Computed properties of Sb2GaP2As (Imm2)

This crystal was derived from In2GaP2As (Imm2; itself made from InP by substitution) by replacing In by Sb.

Method
The geometry is from PBEsol (VASP, 450 eV cutoff) under symmetry constraints.

Computing times, on virtual CPUs of a shared server
Method | k-points | One run
PBEsol (VASP) | 10×10×10 | 3.1 min on 1 CPU
TPSS (VASP) | 10×10×10 | 4.6 min on 4 CPUs
One run is the wall time to compute the 6-atom cell from scratch, at fixed geometry with those k-points, plus any analysis of its bands, orbitals and charges, which differs between methods.

The cell's proportions changed by 98% as it relaxed. A machine-learned potential finds that this structure, once disturbed, distorts and gains at least 5 meV per atom. The formation energy's elemental references include orthorhombic P.

Structure
The crystal is orthorhombic (Imm2). Its primitive cell in extended XYZ format, in Å:
6
Lattice="-3.8772 0 0 0 0 -3.9337 1.9386 -8.2067 -1.9669" pbc="T T T"
P -1.939 -2.64 -2.554
P 0 -5.567 -4.521
Ga -1.939 0 -2.375
As 0 0 -0.581
Sb 0 -2.782 -4.327
Sb -1.939 -5.425 -2.36

Ga has 4 As at 2.64 to 2.89 and 2 P at 2.65 Å; Sb has 1 As at 2.79 and 5 P at 2.63 to 2.91 Å.

Stability
At 0 K, PBEsol finds no imaginary vibration at the zone centre. In PBEsol it is unstable against its elements.

Properties
Property | PBEsol
Formation energy (eV/atom) | 0.031
Volume per atom (Å³) | 20.86
Bulk modulus (GPa) | 59
Shear modulus (GPa) | 27
Highest TO phonon at Γ (cm⁻¹) | 231

It has no band gap in PBEsol. The machine-learned potential PET-MAD-S 1.6 has no result, as it relaxes the crystal to another structure.